Relaxed structures: LuVS4

In LuVS4, a fraction x of the V atoms was replaced by As. Every composition used one cell of 12 atoms with 2 of these sites, and the atoms and the lattice relaxed.

LuVS4 (I41/amd), relaxed in vdW-DF-C09 (SIESTA):
{"group": "I4_1/amd", "origin": 2, "cell": {"a": 8.709, "c": 7.134}, "sites": [["Lu", "4b", 0, 0.25, 0.375], ["S", "16h", 0, 0.0561, 0.6922], ["V", "4a", 0, 0.25, 0.875]]}

Lu2VAsS8 (I-4m2), relaxed in PBEsol (VASP):
{"group": "I-4m2", "cell": {"a": 8.722, "c": 7.241}, "sites": [["As", "2d", 0, 0.5, 0.75], ["Lu", "2a", 0, 0, 0], ["Lu", "2c", 0, 0.5, 0.25], ["S", "8i", 0, 0.1887, 0.3127], ["S", "8i", 0, 0.3151, 0.9573], ["V", "2b", 0, 0, 0.5]]}

Lu2VAsS8 (I-4m2), relaxed in vdW-DF-C09 (SIESTA):
{"group": "I-4m2", "cell": {"a": 8.711, "c": 7.337}, "sites": [["As", "2d", 0, 0.5, 0.75], ["Lu", "2a", 0, 0, 0], ["Lu", "2c", 0, 0.5, 0.25], ["S", "8i", 0, 0.1898, 0.3134], ["S", "8i", 0, 0.3128, 0.9608], ["V", "2b", 0, 0, 0.5]]}

LuAsS4 (I41/amd), unstable to distortion according to a learned potential, relaxed in PBEsol (VASP):
{"group": "I4_1/amd", "origin": 2, "cell": {"a": 8.716, "c": 7.345}, "sites": [["As", "4a", 0, 0.25, 0.875], ["Lu", "4b", 0, 0.25, 0.375], ["S", "16h", 0, 0.0653, 0.6691]]}

LuAsS4 (I41/amd), unstable to distortion according to a learned potential, relaxed in vdW-DF-C09 (SIESTA):
{"group": "I4_1/amd", "origin": 2, "cell": {"a": 8.698, "c": 7.492}, "sites": [["As", "4a", 0, 0.25, 0.875], ["Lu", "4b", 0, 0.25, 0.375], ["S", "16h", 0, 0.0625, 0.6644]]}
